Relaxed structures: Mg5ZnO6

Hydrostatic pressure was applied to Mg5ZnO6. The atoms and the lattice relaxed at each pressure.

Mg5ZnO6 (P4/mmm), relaxed in vdW-DF2 (SIESTA):
{"group": "P4/mmm", "cell": {"a": 3.064, "c": 13.004}, "sites": [["Mg", "1c", 0.5, 0.5, 0], ["Mg", "2g", 0, 0, 0.1655], ["Mg", "2h", 0.5, 0.5, 0.333], ["O", "1a", 0, 0, 0], ["O", "1d", 0.5, 0.5, 0.5], ["O", "2g", 0, 0, 0.3305], ["O", "2h", 0.5, 0.5, 0.1658], ["Zn", "1b", 0, 0, 0.5]]}

Mg5ZnO6 (P4/mmm), at 1.5 GPa, relaxed in r2SCAN (VASP):
{"group": "P4/mmm", "cell": {"a": 2.969, "c": 12.592}, "sites": [["Mg", "1c", 0.5, 0.5, 0], ["Mg", "2g", 0, 0, 0.1654], ["Mg", "2h", 0.5, 0.5, 0.3327], ["O", "1a", 0, 0, 0], ["O", "1d", 0.5, 0.5, 0.5], ["O", "2g", 0, 0, 0.3306], ["O", "2h", 0.5, 0.5, 0.1658], ["Zn", "1b", 0, 0, 0.5]]}

Mg5ZnO6 (P4/mmm), at 1.5 GPa, relaxed in PBEsol (VASP):
{"group": "P4/mmm", "cell": {"a": 2.977, "c": 12.622}, "sites": [["Mg", "1c", 0.5, 0.5, 0], ["Mg", "2g", 0, 0, 0.1657], ["Mg", "2h", 0.5, 0.5, 0.3335], ["O", "1a", 0, 0, 0], ["O", "1d", 0.5, 0.5, 0.5], ["O", "2g", 0, 0, 0.3312], ["O", "2h", 0.5, 0.5, 0.1662], ["Zn", "1b", 0, 0, 0.5]]}

Mg5ZnO6 (P4/mmm), at 3 GPa, relaxed in r2SCAN (VASP):
{"group": "P4/mmm", "cell": {"a": 2.961, "c": 12.558}, "sites": [["Mg", "1c", 0.5, 0.5, 0], ["Mg", "2g", 0, 0, 0.1654], ["Mg", "2h", 0.5, 0.5, 0.3327], ["O", "1a", 0, 0, 0], ["O", "1d", 0.5, 0.5, 0.5], ["O", "2g", 0, 0, 0.3306], ["O", "2h", 0.5, 0.5, 0.1658], ["Zn", "1b", 0, 0, 0.5]]}

Mg5ZnO6 (P4/mmm), at 3 GPa, relaxed in PBEsol (VASP):
{"group": "P4/mmm", "cell": {"a": 2.969, "c": 12.586}, "sites": [["Mg", "1c", 0.5, 0.5, 0], ["Mg", "2g", 0, 0, 0.1657], ["Mg", "2h", 0.5, 0.5, 0.3334], ["O", "1a", 0, 0, 0], ["O", "1d", 0.5, 0.5, 0.5], ["O", "2g", 0, 0, 0.3312], ["O", "2h", 0.5, 0.5, 0.1661], ["Zn", "1b", 0, 0, 0.5]]}

Mg5ZnO6 (P4/mmm), at 4.5 GPa, relaxed in r2SCAN (VASP):
{"group": "P4/mmm", "cell": {"a": 2.953, "c": 12.526}, "sites": [["Mg", "1c", 0.5, 0.5, 0], ["Mg", "2g", 0, 0, 0.1654], ["Mg", "2h", 0.5, 0.5, 0.3327], ["O", "1a", 0, 0, 0], ["O", "1d", 0.5, 0.5, 0.5], ["O", "2g", 0, 0, 0.3306], ["O", "2h", 0.5, 0.5, 0.1658], ["Zn", "1b", 0, 0, 0.5]]}

Mg5ZnO6 (P4/mmm), at 4.5 GPa, relaxed in PBEsol (VASP):
{"group": "P4/mmm", "cell": {"a": 2.96, "c": 12.551}, "sites": [["Mg", "1c", 0.5, 0.5, 0], ["Mg", "2g", 0, 0, 0.1657], ["Mg", "2h", 0.5, 0.5, 0.3334], ["O", "1a", 0, 0, 0], ["O", "1d", 0.5, 0.5, 0.5], ["O", "2g", 0, 0, 0.3311], ["O", "2h", 0.5, 0.5, 0.1661], ["Zn", "1b", 0, 0, 0.5]]}

Mg5ZnO6 (P4/mmm), at 6 GPa, relaxed in r2SCAN (VASP):
{"group": "P4/mmm", "cell": {"a": 2.946, "c": 12.494}, "sites": [["Mg", "1c", 0.5, 0.5, 0], ["Mg", "2g", 0, 0, 0.1654], ["Mg", "2h", 0.5, 0.5, 0.3327], ["O", "1a", 0, 0, 0], ["O", "1d", 0.5, 0.5, 0.5], ["O", "2g", 0, 0, 0.3305], ["O", "2h", 0.5, 0.5, 0.1658], ["Zn", "1b", 0, 0, 0.5]]}

Mg5ZnO6 (P4/mmm), at 6 GPa, relaxed in PBEsol (VASP):
{"group": "P4/mmm", "cell": {"a": 2.953, "c": 12.517}, "sites": [["Mg", "1c", 0.5, 0.5, 0], ["Mg", "2g", 0, 0, 0.1657], ["Mg", "2h", 0.5, 0.5, 0.3333], ["O", "1a", 0, 0, 0], ["O", "1d", 0.5, 0.5, 0.5], ["O", "2g", 0, 0, 0.331], ["O", "2h", 0.5, 0.5, 0.1661], ["Zn", "1b", 0, 0, 0.5]]}

Mg5ZnO6 (P4/mmm), at 6 GPa, relaxed in vdW-DF2 (SIESTA):
{"group": "P4/mmm", "cell": {"a": 3.026, "c": 12.838}, "sites": [["Mg", "1c", 0.5, 0.5, 0], ["Mg", "2g", 0, 0, 0.1654], ["Mg", "2h", 0.5, 0.5, 0.3327], ["O", "1a", 0, 0, 0], ["O", "1d", 0.5, 0.5, 0.5], ["O", "2g", 0, 0, 0.3303], ["O", "2h", 0.5, 0.5, 0.1657], ["Zn", "1b", 0, 0, 0.5]]}
